Relaxed structures: HfPd5Al

One point defect at a time was put into HfPd5Al: Hf-on-Al antisite; Al-on-Pd antisite (11-fold site). The perfect cell has 56 atoms. Its lattice was held, and the atoms relaxed.

HfPd5Al (P4/mmm), relaxed in PBEsol:
{"group": "P4/mmm", "cell": {"a": 3.985, "c": 6.893}, "sites": [["Al", "1d", 0.5, 0.5, 0.5], ["Hf", "1a", 0, 0, 0], ["Pd", "1c", 0.5, 0.5, 0], ["Pd", "4i", 0, 0.5, 0.2833]]}

A neutral Hf-on-Al antisite in HfPd5Al (P4/mmm), 56-atom cell, relaxed in r2SCAN:
{"group": "I4/mmm", "cell": {"a": 11.34, "c": 13.844}, "sites": [["Al", "2b", 0, 0, 0.5], ["Al", "4c", 0, 0.5, 0], ["Al", "8h", 0.2463, 0.2463, 0.5], ["Hf", "2a", 0, 0, 0], ["Hf", "16n", 0, 0.2514, 0.2508], ["Pd", "4d", 0, 0.5, 0.25], ["Pd", "4e", 0, 0, 0.2461], ["Pd", "8f", 0.25, 0.25, 0.25], ["Pd", "16m", 0.1241, 0.1241, 0.3903], ["Pd", "16m", 0.1295, 0.1295, 0.1098], ["Pd", "32o", 0.1245, 0.375, 0.3921]]}

A neutral Hf-on-Al antisite in HfPd5Al (P4/mmm), 56-atom cell, relaxed in PBEsol:
{"group": "I4/mmm", "cell": {"a": 11.271, "c": 13.785}, "sites": [["Al", "2b", 0, 0, 0.5], ["Al", "4c", 0, 0.5, 0], ["Al", "8h", 0.2464, 0.2464, 0.5], ["Hf", "2a", 0, 0, 0], ["Hf", "16n", 0, 0.2514, 0.2507], ["Pd", "4d", 0, 0.5, 0.25], ["Pd", "4e", 0, 0, 0.2463], ["Pd", "8f", 0.25, 0.25, 0.25], ["Pd", "16m", 0.1242, 0.1242, 0.39], ["Pd", "16m", 0.1294, 0.1294, 0.1101], ["Pd", "32o", 0.1245, 0.375, 0.3918]]}

A neutral Al-on-Pd antisite (11-fold site) in HfPd5Al (P4/mmm), 56-atom cell, relaxed in r2SCAN:
{"group": "Fmm2", "cell": {"a": 16.037, "b": 16.037, "c": 13.844}, "sites": [["Al", "4a", 0, 0, 0.27], ["Al", "8c", 0, 0.125, 0.8732], ["Al", "8c", 0, 0.135, 0.3832], ["Al", "16e", 0.2499, 0.1255, 0.874], ["Hf", "8d", 0.1239, 0, 0.6248], ["Hf", "8d", 0.1314, 0, 0.1164], ["Hf", "16e", 0.1255, 0.2484, 0.126], ["Pd", "4a", 0, 0, 0.4722], ["Pd", "4a", 0, 0, 0.7656], ["Pd", "4a", 0, 0, 0.9801], ["Pd", "8b", 0.25, 0.25, 0.2672], ["Pd", "8b", 0.25, 0.25, 0.4836], ["Pd", "8c", 0, 0.1165, 0.128], ["Pd", "8c", 0, 0.1241, 0.6228], ["Pd", "8c", 0, 0.2448, 0.9888], ["Pd", "8c", 0, 0.2489, 0.2646], ["Pd", "8d", 0.2475, 0, 0.4815], ["Pd", "8d", 0.2484, 0, 0.7665], ["Pd", "16e", 0.1214, 0.1178, 0.2693], ["Pd", "16e", 0.1245, 0.1256, 0.7658], ["Pd", "16e", 0.1254, 0.1246, 0.9824], ["Pd", "16e", 0.1258, 0.1265, 0.4843], ["Pd", "16e", 0.2498, 0.1253, 0.1258]]}

A neutral Al-on-Pd antisite (11-fold site) in HfPd5Al (P4/mmm), 56-atom cell, relaxed in PBEsol:
{"group": "Fmm2", "cell": {"a": 15.939, "b": 15.939, "c": 13.785}, "sites": [["Al", "4a", 0, 0, 0.27], ["Al", "8c", 0, 0.1251, 0.8733], ["Al", "8c", 0, 0.1353, 0.3831], ["Al", "16e", 0.2499, 0.1255, 0.8741], ["Hf", "8d", 0.1239, 0, 0.6247], ["Hf", "8d", 0.1311, 0, 0.1166], ["Hf", "16e", 0.1256, 0.2485, 0.126], ["Pd", "4a", 0, 0, 0.4731], ["Pd", "4a", 0, 0, 0.7654], ["Pd", "4a", 0, 0, 0.9807], ["Pd", "8b", 0.25, 0.25, 0.2669], ["Pd", "8b", 0.25, 0.25, 0.4839], ["Pd", "8c", 0, 0.1171, 0.1277], ["Pd", "8c", 0, 0.1242, 0.6229], ["Pd", "8c", 0, 0.2449, 0.9892], ["Pd", "8c", 0, 0.249, 0.2641], ["Pd", "8d", 0.2476, 0, 0.4818], ["Pd", "8d", 0.2487, 0, 0.7662], ["Pd", "16e", 0.1215, 0.1181, 0.2689], ["Pd", "16e", 0.1245, 0.1256, 0.7655], ["Pd", "16e", 0.1254, 0.1246, 0.9827], ["Pd", "16e", 0.1257, 0.1264, 0.4845], ["Pd", "16e", 0.2499, 0.1252, 0.1258]]}
